Relaxed structures: Mg2SnSiN4

In Mg2SnSiN4, one Si atom in 5 was replaced by Al, Ge or In. All runs used one cell of 40 atoms, in which the atoms and the lattice relaxed.

Al substituting for Si in Mg2SnSiN4 (I-42m), 1 in 5, relaxed in r2SCAN:
{"group": "I-4", "cell": {"a": 10.099, "c": 9.577}, "sites": [["Al", "2b", 0, 0, 0.5], ["Mg", "2c", 0, 0.5, 0.25], ["Mg", "2d", 0, 0.5, 0.75], ["Mg", "8g", 0.0998, 0.7981, 0.7508], ["Mg", "8g", 0.1011, 0.7997, 0.2486], ["N", "8g", 0.0293, 0.6555, 0.8884], ["N", "8g", 0.0466, 0.1405, 0.6202], ["N", "8g", 0.0568, 0.168, 0.1125], ["N", "8g", 0.0687, 0.6436, 0.3863], ["N", "8g", 0.2334, 0.2557, 0.8889], ["Si", "8g", 0.1013, 0.2998, 0.0004], ["Sn", "2a", 0, 0, 0], ["Sn", "8g", 0.0988, 0.3009, 0.5022]]}

Al substituting for Si in Mg2SnSiN4 (I-42m), 1 in 5, relaxed in PBEsol:
{"group": "I-4", "cell": {"a": 10.09, "c": 9.617}, "sites": [["Al", "2b", 0, 0, 0.5], ["Mg", "2c", 0, 0.5, 0.25], ["Mg", "2d", 0, 0.5, 0.75], ["Mg", "8g", 0.0999, 0.798, 0.7508], ["Mg", "8g", 0.101, 0.7997, 0.2486], ["N", "8g", 0.0293, 0.6555, 0.8881], ["N", "8g", 0.0465, 0.1406, 0.6203], ["N", "8g", 0.0568, 0.1679, 0.1128], ["N", "8g", 0.0686, 0.6436, 0.3861], ["N", "8g", 0.2336, 0.2555, 0.8888], ["Si", "8g", 0.1014, 0.2997, 0.0004], ["Sn", "2a", 0, 0, 0], ["Sn", "8g", 0.0987, 0.3009, 0.5022]]}

Al substituting for Si in Mg2SnSiN4 (I-42m), 1 in 5, relaxed in r2SCAN+rVV10:
{"group": "I-4", "cell": {"a": 10.08, "c": 9.562}, "sites": [["Al", "2b", 0, 0, 0.5], ["Mg", "2c", 0, 0.5, 0.25], ["Mg", "2d", 0, 0.5, 0.75], ["Mg", "8g", 0.0998, 0.7981, 0.7508], ["Mg", "8g", 0.101, 0.7997, 0.2486], ["N", "8g", 0.0293, 0.6554, 0.8882], ["N", "8g", 0.0465, 0.1404, 0.6203], ["N", "8g", 0.0568, 0.168, 0.1127], ["N", "8g", 0.0686, 0.6437, 0.3862], ["N", "8g", 0.2334, 0.2556, 0.8887], ["Si", "8g", 0.1013, 0.2998, 0.0004], ["Sn", "2a", 0, 0, 0], ["Sn", "8g", 0.0989, 0.3008, 0.5022]]}

Ge substituting for Si in Mg2SnSiN4 (I-42m), 1 in 5, relaxed in r2SCAN:
{"group": "I-4", "cell": {"a": 10.124, "c": 9.513}, "sites": [["Ge", "2b", 0, 0, 0.5], ["Mg", "2c", 0, 0.5, 0.25], ["Mg", "2d", 0, 0.5, 0.75], ["Mg", "8g", 0.1002, 0.7984, 0.248], ["Mg", "8g", 0.101, 0.7983, 0.7515], ["N", "8g", 0.0295, 0.6558, 0.887], ["N", "8g", 0.0463, 0.1393, 0.6196], ["N", "8g", 0.0567, 0.1681, 0.1129], ["N", "8g", 0.0685, 0.6438, 0.3863], ["N", "8g", 0.2334, 0.2558, 0.8879], ["Si", "8g", 0.1013, 0.2997, 0.0002], ["Sn", "2a", 0, 0, 0], ["Sn", "8g", 0.0997, 0.303, 0.5005]]}

Ge substituting for Si in Mg2SnSiN4 (I-42m), 1 in 5, relaxed in PBEsol:
{"group": "I-4", "cell": {"a": 10.116, "c": 9.551}, "sites": [["Ge", "2b", 0, 0, 0.5], ["Mg", "2c", 0, 0.5, 0.25], ["Mg", "2d", 0, 0.5, 0.75], ["Mg", "8g", 0.1001, 0.7984, 0.248], ["Mg", "8g", 0.1011, 0.7983, 0.7515], ["N", "8g", 0.0295, 0.6558, 0.8867], ["N", "8g", 0.0464, 0.1394, 0.6198], ["N", "8g", 0.0567, 0.168, 0.1131], ["N", "8g", 0.0684, 0.6438, 0.3861], ["N", "8g", 0.2336, 0.2557, 0.8877], ["Si", "8g", 0.1014, 0.2996, 0.0002], ["Sn", "2a", 0, 0, 0], ["Sn", "8g", 0.0997, 0.3031, 0.5005]]}

Ge substituting for Si in Mg2SnSiN4 (I-42m), 1 in 5, relaxed in r2SCAN+rVV10:
{"group": "I-4", "cell": {"a": 10.106, "c": 9.496}, "sites": [["Ge", "2b", 0, 0, 0.5], ["Mg", "2c", 0, 0.5, 0.25], ["Mg", "2d", 0, 0.5, 0.75], ["Mg", "8g", 0.1002, 0.7984, 0.248], ["Mg", "8g", 0.1011, 0.7983, 0.7515], ["N", "8g", 0.0295, 0.6558, 0.8868], ["N", "8g", 0.0463, 0.1393, 0.6198], ["N", "8g", 0.0567, 0.1681, 0.1131], ["N", "8g", 0.0684, 0.6438, 0.3861], ["N", "8g", 0.2334, 0.2558, 0.8877], ["Si", "8g", 0.1014, 0.2997, 0.0002], ["Sn", "2a", 0, 0, 0], ["Sn", "8g", 0.0997, 0.303, 0.5005]]}

In substituting for Si in Mg2SnSiN4 (I-42m), 1 in 5, relaxed in r2SCAN:
{"group": "I-4", "cell": {"a": 10.169, "c": 9.66}, "sites": [["In", "2b", 0, 0, 0.5], ["Mg", "2c", 0, 0.5, 0.25], ["Mg", "2d", 0, 0.5, 0.75], ["Mg", "8g", 0.1019, 0.7935, 0.7537], ["Mg", "8g", 0.1019, 0.7972, 0.2447], ["N", "8g", 0.024, 0.6545, 0.8902], ["N", "8g", 0.052, 0.1584, 0.6338], ["N", "8g", 0.0583, 0.1674, 0.112], ["N", "8g", 0.0694, 0.6439, 0.3851], ["N", "8g", 0.237, 0.2551, 0.8923], ["Si", "8g", 0.1046, 0.299, 0.0015], ["Sn", "2a", 0, 0, 0], ["Sn", "8g", 0.0979, 0.3075, 0.5028]]}

In substituting for Si in Mg2SnSiN4 (I-42m), 1 in 5, relaxed in PBEsol:
{"group": "I-4", "cell": {"a": 10.159, "c": 9.694}, "sites": [["In", "2b", 0, 0, 0.5], ["Mg", "2c", 0, 0.5, 0.25], ["Mg", "2d", 0, 0.5, 0.75], ["Mg", "8g", 0.1016, 0.7972, 0.2448], ["Mg", "8g", 0.1022, 0.7934, 0.7536], ["N", "8g", 0.0238, 0.6546, 0.8898], ["N", "8g", 0.0518, 0.1583, 0.6335], ["N", "8g", 0.0584, 0.1672, 0.1122], ["N", "8g", 0.0694, 0.6439, 0.385], ["N", "8g", 0.2373, 0.2547, 0.892], ["Si", "8g", 0.1048, 0.2988, 0.0015], ["Sn", "2a", 0, 0, 0], ["Sn", "8g", 0.0978, 0.3078, 0.5028]]}

In substituting for Si in Mg2SnSiN4 (I-42m), 1 in 5, relaxed in r2SCAN+rVV10:
{"group": "I-4", "cell": {"a": 10.149, "c": 9.644}, "sites": [["In", "2b", 0, 0, 0.5], ["Mg", "2c", 0, 0.5, 0.25], ["Mg", "2d", 0, 0.5, 0.75], ["Mg", "8g", 0.1018, 0.7972, 0.2446], ["Mg", "8g", 0.1021, 0.7935, 0.7538], ["N", "8g", 0.0239, 0.6545, 0.89], ["N", "8g", 0.0519, 0.1584, 0.634], ["N", "8g", 0.0583, 0.1673, 0.1122], ["N", "8g", 0.0694, 0.6439, 0.3849], ["N", "8g", 0.2371, 0.255, 0.8921], ["Si", "8g", 0.1047, 0.2989, 0.0015], ["Sn", "2a", 0, 0, 0], ["Sn", "8g", 0.0978, 0.3075, 0.5027]]}
